Crystal record: Ti6TaMoGe4 (C2/m)

Ti6TaMoGe4 was modelled from Ti3MoGe2 (Cmmm) by replacing 50% of the Mo by Ta in an ordered pattern.

Method
We optimised the atoms and lattice with plane-wave r2SCAN in our DFT code, keeping the symmetry. For comparison we relaxed it with the hybrid HSE06 (our DFT code), PBEsol (our DFT code) and the hybrid HSE12s+SOC (our DFT code).

Computing times, on virtual CPUs of a shared Intel Xeon server
Method | k-points | One run
r2SCAN (our DFT code) | 6×6×5 | 4 min on 1 CPU
PBEsol (our DFT code) | 6×6×5 | 3.1 min on 1 CPU
LAK (VASP) | 6×6×5 | not given
HSE06 (our DFT code) | 6×6×5 | 4.3 min on 16 CPUs
HSE12s+SOC (our DFT code) | 6×6×5 | 12 min on 16 CPUs
One run is the wall time to compute the 12-atom cell from scratch, at fixed geometry with those k-points, plus any analysis of its bands, orbitals and charges, which differs between methods.

HSE06 tends to make a metal's bands too wide and its moments too large, so a GGA is often nearer to measurement. HSE12s+SOC tends to make a metal's bands too wide and its moments too large, so a GGA is often nearer to measurement. HSE12s is a refit of the screened hybrid HSE06, with more exact exchange of half the range. The density of states is a broadened average over interpolated bands, and can be 20% or more from the value at the Fermi level itself.

Properties
Property | Method and value
Formation energy (eV/atom) | r2SCAN gives −0.521, HSE06 gives −0.533, PBEsol gives −0.551
Volume per atom (Å³) | r2SCAN gives 15.74, HSE06 gives 15.62, PBEsol gives 15.37, HSE12s+SOC gives 15.61
Bulk modulus (GPa) | PBEsol gives 156
Density of states within 0.4 eV of E_F (states/eV per atom) | r2SCAN gives 0.69, HSE06 gives 0.57, PBEsol gives 0.72, HSE12s+SOC gives 0.59
Shear modulus (GPa) | PBEsol gives 66
Debye temperature from elasticity (K) | PBEsol gives 391

It has no band gap in r2SCAN, and the states at the Fermi level are mainly Ti d. It has none in HSE06 or HSE12s+SOC either.

Stability
At 0 K, r2SCAN finds no imaginary vibration at the zone centre.

Structure
The crystal is monoclinic (C2/m). Its primitive cell in extended XYZ format, in Å:
12
Lattice="4.2228 0.0025 3.5127 -4.2228 -0.0025 3.5127 2.1076 -6.3666 0" pbc="T T T"
Ti 0 0 0
Ti 0 0 3.513
Ti -2.11 -2.224 3.474
Ti 2.112 -2.222 3.551
Ti -0.005 -4.145 3.474
Ti 4.218 -4.143 3.551
Ge 2.136 -4.4 1.756
Ge 2.082 -4.418 5.269
Ge -0.028 -1.967 5.269
Ge 0.026 -1.948 1.756
Ta 2.111 0.001 1.756
Mo -2.111 -0.001 1.756